Relaxed structures: ZnSn3S4

In ZnSn3S4, every Zn atom was replaced by Mg, Hg or Pb. Each began in the structure of ZnSn3S4, and the atoms and the lattice relaxed within its symmetry.

MgSn3S4 (R-3m), unstable to distortion according to a learned potential, relaxed in PBE (VASP):
{"group": "R-3m", "cell": {"a": 4.027, "c": 39.919}, "sites": [["Mg", "3a", 0, 0, 0], ["S", "6c", 0, 0, 0.1231], ["S", "6c", 0, 0, 0.3681], ["Sn", "3b", 0, 0, 0.5], ["Sn", "6c", 0, 0, 0.2536]]}

HgSn3S4 (R-3m), unstable to distortion according to a learned potential, relaxed in PBE (VASP):
{"group": "R-3m", "cell": {"a": 4.111, "c": 39.569}, "sites": [["Hg", "3a", 0, 0, 0], ["S", "6c", 0, 0, 0.1241], ["S", "6c", 0, 0, 0.3733], ["Sn", "3b", 0, 0, 0.5], ["Sn", "6c", 0, 0, 0.2525]]}
